Magnetic moments of CsFe4O5F (C2/m)

The starting structure is that of KNb4O5F (P4/mmm), with Nb replaced by Fe, and K replaced by Cs.

VASP relaxed the atoms and the lattice in PBE+U, with PBE PAW potentials (O, F, Fe_pv, Cs_sv), a 520 eV cutoff, Gaussian smearing of 0.05 eV, U = 5.3 eV on Fe d and 4×4×3 k-points along the computed cell's own vectors. r2SCAN was run once at that geometry, with no U, from the same starting spins. The spins are collinear and spin–orbit coupling is left out, so no moment has an orbital part. An atom's moment is the part within a sphere round it, so the atoms' moments needn't add up to the cell's. In a test, such moments on V to Ni lay typically 0.2 to 0.4 μB from measured ordered moments. In a test, a search of spin orders like the one below ended with antiparallel spins for three in four known antiferromagnets, and with parallel ones for seven in eight ferromagnets.

Computing times, on virtual CPUs of a shared server
Method | k-points | Work | Runs | Total CPU time
PBE+U (VASP) | 4×4×3 | 1 cell of 22 atoms, relaxed | 12 | 22 h
r2SCAN (VASP) | 4×4×3 | 1 cell of 22 atoms, fixed geometry | 1 | 2.4 h
A total includes any relaxation, mostly from another method's geometry, and further runs for band edges, spin states, other properties or references, whose cells and meshes can differ.

The relaxed crystal lies within 0.1 Å of the higher symmetry P4/mmm. In a test of crystals so near a higher symmetry, about one in twenty had stopped over 1 meV per atom short of its minimum. In a metal, r2SCAN tends to overstate moments. The PBE+U formation energy is against the pure elements, each relaxed by the same method but with no U on Fe. It includes the fitted corrections of Wang et al. (2021) that the Materials Project uses: −0.687 eV for each O, −0.462 eV for each F and −2.256 eV for each Fe. In a test on known compounds, such values lay typically 0.05 eV per atom from measured enthalpies, and over 0.18 in one case of ten. It doesn't show whether the crystal is stable against other compounds.

The crystal is monoclinic (C2/m). Its 22-atom cell in POSCAR format:
CsFe4O5F
1.0
-4.0274 -4.0274 0.0078
-4.0404 4.0404 0
0.0084 0.0084 -8.789
O F Fe Cs
10 2 8 2
Direct
0.757 0.2523 0.7724
0.743 0.2477 0.2276
0.757 0.7477 0.7724
0 0 0
0.743 0.7523 0.2276
0.257 0.7523 0.7724
0.243 0.7477 0.2276
0.257 0.2477 0.7724
0.5 0.5 0
0.243 0.2523 0.2276
0.5 0 0.5
0 0.5 0.5
0.4943 0 0.741
0.5057 0 0.259
0.75 0.75 0
0.75 0.25 0
0.9943 0.5 0.741
0.0057 0.5 0.259
0.25 0.25 0
0.25 0.75 0
0 0 0.5
0.5 0.5 0.5

Spin moments in μB, in the same order of atoms:
PBE+U: 0.00 0.00 0.00 0.00 0.00 0.00 0.00 0.00 0.00 0.00 0.00 0.00 4.15 −4.15 3.70 3.70 −4.15 4.15 −3.70 −3.70 0.00 0.00
r2SCAN: 0.03 0.03 0.03 0.00 0.03 −0.03 −0.03 −0.03 0.00 −0.03 0.00 0.00 3.85 −3.85 3.57 3.57 −3.85 3.85 −3.57 −3.57 0.00 0.00

Property | Method and value
Net spin moment of the 22-atom cell | PBE+U gives 0.00 μB, r2SCAN gives 0.00 μB
Formation energy | PBE+U gives −1.454 eV/atom
Volume | PBE+U gives 13.00 Å³ per atom

In PBE+U the state given has antiparallel spins that cancel, and no gap or one of under 0.1 eV. Its spins started with sizes of 5 μB on Fe. The cell was doubled to hold this order. The crystal was first relaxed from a start with parallel spins, and two other patterns of signs were then tried at that geometry. The lower lay 183 meV per atom of Fe below the first state, so it was relaxed in its turn and is the one given. The first had parallel spins, with a net moment of 32.32 μB for this cell. An order that wasn't tried may lie lower. The relaxation kept the symmetry of the atoms and their starting spins. Any distortions of under 0.02 Å were then averaged out. The crystal started in the space group P4/mmm and ended in C2/m. That change may belong to this one state at 0 K, and need not be seen in a sample.